Relaxed structures: IrPt2

In IrPt2, one Ir atom in 9 was replaced by Fe or Ru. All runs used one cell of 27 atoms, in which the atoms and the lattice relaxed.

IrPt2 (P-3m1), relaxed in r2SCAN:
{"group": "P-3m1", "cell": {"a": 2.778, "c": 6.698}, "sites": [["Ir", "1a", 0, 0, 0], ["Pt", "2d", "1/3", "2/3", 0.6713]]}

Fe substituting for Ir in IrPt2 (P-3m1), 1 in 9, spin-polarized, relaxed in r2SCAN:
{"group": "R-3m", "cell": {"a": 8.311, "c": 20.146}, "sites": [["Fe", "3a", 0, 0, 0], ["Ir", "6c", 0, 0, 0.3329], ["Ir", "18f", 0, 0.3313, 0], ["Pt", "18h", 0.1096, 0.2191, 0.8919], ["Pt", "18h", 0.1108, 0.5554, 0.2242], ["Pt", "18h", 0.1109, 0.2217, 0.2232]]}

Fe substituting for Ir in IrPt2 (P-3m1), 1 in 9, spin-polarized, relaxed in PBEsol:
{"group": "R-3m", "cell": {"a": 8.26, "c": 20.064}, "sites": [["Fe", "3a", 0, 0, 0], ["Ir", "6c", 0, 0, 0.3328], ["Ir", "18f", 0, 0.3316, 0], ["Pt", "18h", 0.1097, 0.2194, 0.8918], ["Pt", "18h", 0.1108, 0.5554, 0.224], ["Pt", "18h", 0.1109, 0.2218, 0.2231]]}

Ru substituting for Ir in IrPt2 (P-3m1), 1 in 9, relaxed in r2SCAN:
{"group": "R-3m", "cell": {"a": 8.327, "c": 20.093}, "sites": [["Ir", "6c", 0, 0, 0.3337], ["Ir", "18f", 0, 0.3306, 0], ["Pt", "18h", 0.1106, 0.2211, 0.8906], ["Pt", "18h", 0.1108, 0.5554, 0.2238], ["Pt", "18h", 0.111, 0.5555, 0.8908], ["Ru", "3a", 0, 0, 0]]}

Ru substituting for Ir in IrPt2 (P-3m1), 1 in 9, relaxed in PBEsol:
{"group": "R-3m", "cell": {"a": 8.281, "c": 20.021}, "sites": [["Ir", "6c", 0, 0, 0.3336], ["Ir", "18f", 0, 0.3309, 0], ["Pt", "18h", 0.1106, 0.2212, 0.8906], ["Pt", "18h", 0.1109, 0.5554, 0.2237], ["Pt", "18h", 0.111, 0.5555, 0.8906], ["Ru", "3a", 0, 0, 0]]}
